Orthorhombic InAlAsBi from first principles

This crystal was derived from InAlAsSb (P2221; itself made from InSb by substitution) by replacing Sb by Bi.

r2SCAN: meta-GGA DFT (our DFT code), gave the structure
PBEsol: plane-wave DFT (our DFT code), relaxed for itself
LC-ωPBE+SOC: hybrid DFT (our DFT code), relaxed for itself

Computing times, on virtual CPUs of a shared AMD EPYC server
Method | k-points | One run
r2SCAN (our DFT code) | 4×4×4 | 57 s on 1 CPU
r2SCAN (VASP) | 4×4×4 | not given
PBEsol (our DFT code) | 4×4×4 | 28 s on 1 CPU
r2SCAN+D3(BJ) (GPAW) | 4×4×4 | not given
LC-ωPBE+SOC (our DFT code) | 3×3×3 | 4.1 min on 4 CPUs
One run is the wall time to compute the 8-atom cell from scratch, at fixed geometry with those k-points, plus any analysis of its bands, orbitals and charges, which differs between methods. Semilocal runs correct the energies, forces and stresses of LC-ωPBE+SOC (our DFT code) for a coarse k-mesh, and a single run's time leaves them out.

LC-ωPBE is a long-range-corrected hybrid that was made for molecules, and leaves out a solid's screening.

data_InAlAsBi
_symmetry_space_group_name_H-M 'P2221'
_symmetry_Int_Tables_number 17
_cell_length_a 6.221
_cell_length_b 6.247
_cell_length_c 6.19
_cell_angle_alpha 90
_cell_angle_beta 90
_cell_angle_gamma 90
loop_
_atom_site_label
_atom_site_fract_x
_atom_site_fract_y
_atom_site_fract_z
Al1 0 0.218 0.25
As1 0.2329 0 0
In1 0.5 0.2332 0.75
Bi1 0.7745 0.5 0

Formation energy (eV/atom): r2SCAN gives −0.211, PBEsol gives −0.060
Volume per atom (Å³): r2SCAN gives 30.07, PBEsol gives 29.77, LC-ωPBE+SOC gives 28.21
Bulk modulus (GPa): PBEsol gives 49
Shear modulus (GPa): PBEsol gives 23
Debye temperature from elasticity (K): PBEsol gives 210
Highest TO phonon at Γ (cm⁻¹): r2SCAN gives 316, PBEsol gives 315

It has no band gap in r2SCAN. The hybrid LC-ωPBE in the program VASP has no result, as it failed a test of convergence.

At 0 K, r2SCAN finds no imaginary vibration at the zone centre.